Relaxed structures: In2Au4SbBi

In In2Au4SbBi, every Bi atom was replaced by P or As. Each began in the structure of In2Au4SbBi, and the atoms and the lattice relaxed within its symmetry.

In2Au4SbBi (Fmmm), relaxed in AM05 (SIESTA) (doubtful: it relaxed to a cell whose proportions differ from the given one's by over 8%):
{"group": "Fmmm", "cell": {"a": 7.291, "b": 8.781, "c": 11.536}, "sites": [["Au", "8e", 0.25, 0.25, 0], ["Au", "8i", 0, 0, 0.2547], ["Bi", "4a", 0, 0, 0], ["In", "8f", 0.25, 0.25, 0.25], ["Sb", "4b", 0, 0, 0.5]]}

In2Au4SbP (I4/mmm), unstable to distortion according to a learned potential, relaxed in r2SCAN (GPAW):
{"group": "I4/mmm", "cell": {"a": 5.559, "c": 11.198}, "sites": [["Au", "4c", 0, 0.5, 0], ["Au", "4e", 0, 0, 0.233], ["In", "4d", 0, 0.5, 0.25], ["P", "2a", 0, 0, 0], ["Sb", "2b", 0, 0, 0.5]]}

In2Au4SbP (I4/mmm), unstable to distortion according to a learned potential, relaxed in SCAN+rVV10 (VASP):
{"group": "I4/mmm", "cell": {"a": 5.483, "c": 11.072}, "sites": [["Au", "4c", 0, 0.5, 0], ["Au", "4e", 0, 0, 0.2311], ["In", "4d", 0, 0.5, 0.25], ["P", "2a", 0, 0, 0], ["Sb", "2b", 0, 0, 0.5]]}

In2Au4SbP (I4/mmm), unstable to distortion according to a learned potential, relaxed in AM05 (SIESTA):
{"group": "I4/mmm", "cell": {"a": 5.526, "c": 11.104}, "sites": [["Au", "4c", 0, 0.5, 0], ["Au", "4e", 0, 0, 0.2301], ["In", "4d", 0, 0.5, 0.25], ["P", "2a", 0, 0, 0], ["Sb", "2b", 0, 0, 0.5]]}

In2Au4SbAs (I4/mmm), unstable to distortion according to a learned potential, relaxed in r2SCAN (GPAW):
{"group": "I4/mmm", "cell": {"a": 5.598, "c": 11.291}, "sites": [["As", "2a", 0, 0, 0], ["Au", "4c", 0, 0.5, 0], ["Au", "4e", 0, 0, 0.2421], ["In", "4d", 0, 0.5, 0.25], ["Sb", "2b", 0, 0, 0.5]]}

In2Au4SbAs (I4/mmm), unstable to distortion according to a learned potential, relaxed in SCAN+rVV10 (VASP):
{"group": "I4/mmm", "cell": {"a": 5.52, "c": 11.147}, "sites": [["As", "2a", 0, 0, 0], ["Au", "4c", 0, 0.5, 0], ["Au", "4e", 0, 0, 0.2398], ["In", "4d", 0, 0.5, 0.25], ["Sb", "2b", 0, 0, 0.5]]}

In2Au4SbAs (I4/mmm), unstable to distortion according to a learned potential, relaxed in AM05 (SIESTA):
{"group": "I4/mmm", "cell": {"a": 5.567, "c": 11.212}, "sites": [["As", "2a", 0, 0, 0], ["Au", "4c", 0, 0.5, 0], ["Au", "4e", 0, 0, 0.2414], ["In", "4d", 0, 0.5, 0.25], ["Sb", "2b", 0, 0, 0.5]]}
